Relaxed structures: FeGe

In FeGe, one Ge atom in 18 (site 2 of 2) was replaced by Rh, Ta or Re. All runs used one cell of 36 atoms, in which the atoms and the lattice relaxed.

Rh substituting for Ge (site 2 of 2) in FeGe (P6/mmm), 1 in 18, spin-polarized, relaxed in PBEsol:
{"group": "P-62m", "cell": {"a": 8.45, "c": 8.057}, "sites": [["Fe", "6i", 0, 0.168, 0.2614], ["Fe", "12l", 0.1656, 0.5006, 0.2477], ["Ge", "1b", 0, 0, 0.5], ["Ge", "2c", "1/3", "2/3", 0], ["Ge", "2d", "1/3", "2/3", 0.5], ["Ge", "3f", 0, 0.3101, 0], ["Ge", "3g", 0, 0.34, 0.5], ["Ge", "6i", 0, 0.6692, 0.2439], ["Rh", "1a", 0, 0, 0]]}

Ta substituting for Ge (site 2 of 2) in FeGe (P6/mmm), 1 in 18, spin-polarized, relaxed in PBEsol:
{"group": "P-62m", "cell": {"a": 8.496, "c": 7.986}, "sites": [["Fe", "6i", 0, 0.1711, 0.2433], ["Fe", "12l", 0.1649, 0.5051, 0.2508], ["Ge", "1a", 0, 0, 0], ["Ge", "2c", "1/3", "2/3", 0], ["Ge", "2d", "1/3", "2/3", 0.5], ["Ge", "3f", 0, 0.3403, 0], ["Ge", "3g", 0, 0.3269, 0.5], ["Ge", "6i", 0, 0.6731, 0.2529], ["Ta", "1b", 0, 0, 0.5]]}

Re substituting for Ge (site 2 of 2) in FeGe (P6/mmm), 1 in 18, spin-polarized, relaxed in PBEsol:
{"group": "P-62m", "cell": {"a": 8.471, "c": 7.992}, "sites": [["Fe", "6i", 0, 0.8322, 0.2434], ["Fe", "12l", 0.1653, 0.6633, 0.2516], ["Ge", "1a", 0, 0, 0], ["Ge", "2c", "1/3", "2/3", 0], ["Ge", "2d", "1/3", "2/3", 0.5], ["Ge", "3f", 0, 0.6614, 0], ["Ge", "3g", 0, 0.6834, 0.5], ["Ge", "6i", 0, 0.33, 0.255], ["Re", "1b", 0, 0, 0.5]]}
